Tetragonal IrCo2Ni from first principles

The starting structure is a calculated one from the Alexandria database (agm003176107).

We optimised the atoms and lattice with plane-wave r2SCAN in VASP, keeping the symmetry. For comparison we relaxed it with PBEsol (VASP) and the machine-learned potential PET-OMat-S.

Computing times, on virtual CPUs of a shared AMD EPYC server
Method | k-points | One run
r2SCAN (VASP) | 15×15×15 | not given
r2SCAN (GPAW) | 15×15×15 | 17 min on 8 CPUs
PBEsol (VASP) | 15×15×15 | not given
OFR2 (VASP) | 15×15×15 | not given
RPA@PBEsol (VASP) | n/a | not given
PET-OMat-S | n/a | under 1 s on 1 CPU
PBEsol+DMFT (w2dynamics) | 18×18×18 | not given
One run is the wall time to compute the 4-atom cell from scratch, at fixed geometry with those k-points, plus any analysis of its bands, orbitals and charges, which differs between methods. The RPA's time for a cell covers about twenty starts of its program, on the primitive cell and several k-meshes, which count as one run. DMFT's k-points and times are for primitive cells, which can have fewer atoms, and one run covers its bands and all the iterations of its loop.

The properties listed below are for a state with no moment on Co or Ni. The Fermi velocity is from interpolated bands, which at times puts it 10 to 20% too low. The density of states is a broadened average over interpolated bands, and can be 20% or more from the value at the Fermi level itself. A review of the runs doubts the formation energy, volume per atom, density of states and mean Fermi velocity from r2SCAN (VASP), as a missing or small moment may come from starting with too little spin, or none.

{"space_group": "I4/mmm (No. 139)", "abc_angstrom": [3.543, 3.543, 7.138], "angles": [90, 90, 90], "sites": [["Co", "4d", 0, 0.5, 0.25], ["Ni", "2a", 0, 0, 0], ["Ir", "2b", 0, 0, 0.5]]}

At 0 K, PET-OMat-S finds no imaginary vibration in a supercell of 32 atoms. In r2SCAN it is unstable against its elements. The RPA's numerical error is about 5 meV per atom in a crystal with a clear gap and 15 in one without (40 in a magnetic metal), or at times three times that, so it doesn't resolve smaller differences. Its formation energies count from magnetic elements whose own energies can be 0.1 to 0.2 eV per atom off. In RPA@PBEsol (VASP), at the r2SCAN geometry and so with some strain energy, this crystal's formation energy from the elements is 0.094 eV/atom.

Property | Method and value
Formation energy (eV/atom) | r2SCAN gives 0.190, PBEsol gives 0.028, PET-OMat-S gives 0.031
Volume per atom (Å³) | r2SCAN gives 11.20, PBEsol gives 11.06, PET-OMat-S gives 11.76
Bulk modulus (GPa) | PET-OMat-S gives 123
Density of states at E_F (states/eV per atom) | r2SCAN gives 1.35, PBEsol gives 1.42
Mean Fermi velocity (10⁵ m/s) | r2SCAN gives 2.9, PBEsol gives 2.8

It has no band gap in r2SCAN, and the states at the Fermi level are mainly Co d and Ni d. Dynamical mean-field theory (PBEsol+DMFT in w2dynamics; U = 7.3 eV and J = 0.88 eV on Co d; U = 8.5 eV and J = 0.93 eV on Ni d) describes the paramagnet at 600 K. Such results depend on U and J. The paramagnet is a Fermi liquid. It has a mass enhancement of 1.6 and no large unscreened d moment.